Crystal record: Hf2Zr2NbN5 (Cm)

Hf2Zr2NbN5 was modelled from Hf2Ti2NbN5 (Cm; itself made from TiN by substitution) by replacing Ti by Zr.

VASP relaxed the cell in PBEsol, with PBE PAW potentials (N, Zr_sv, Nb_sv, Hf_pv), a 520 eV cutoff, Gaussian smearing of 0.1 eV. A copy was also relaxed with the machine-learned potential PET-OMat-S.

Computing times, on virtual CPUs of a shared server
Method | k-points | One run
PBEsol (VASP) | 9×9×7 | 3.2 min on 6 CPUs
r2SCAN (VASP) | 9×9×7 | 5.5 min on 12 CPUs
PET-OMat-S | n/a | under 1 s on 1 CPU
One run is the wall time to compute the 10-atom cell from scratch, at fixed geometry with those k-points, plus any analysis of its bands, orbitals and charges, which differs between methods.

The density of states is a broadened average over interpolated bands, and can be 20% or more from the value at the Fermi level itself.

Method | Formation energy (eV/atom) | Volume per atom (Å³) | Bulk modulus (GPa) | Density of states at E_F (states/eV per atom)
PBEsol | −1.838 | 11.35 | n/a | 0.27
PET-OMat-S | −1.657 | 11.73 | 253 | n/a

It has no band gap in PBEsol, and the states at the Fermi level are mainly Zr d, Nb d and Hf d.

At 0 K, PET-OMat-S finds no imaginary vibration in a supercell of 80 atoms.

Monoclinic, Cm (No. 8), with a = 10.049 Å, b = 4.488 Å, c = 7.103 Å, β = 134.9°
N 2a (0.8918, 0, 0.592), 2a (0.6958, 0, 0.792), 2a (1/2, 0, 0.000), 2a (0.3068, 0, 0.213), 2a (0.1052, 0, 0.403)
Zr 2a (0.0017, 0, 0.996), 2a (0.8054, 0, 0.203)
Nb 2a (0.1963, 0, 0.802)
Hf 2a (0.5956, 0, 0.394), 2a (0.4013, 0, 0.606)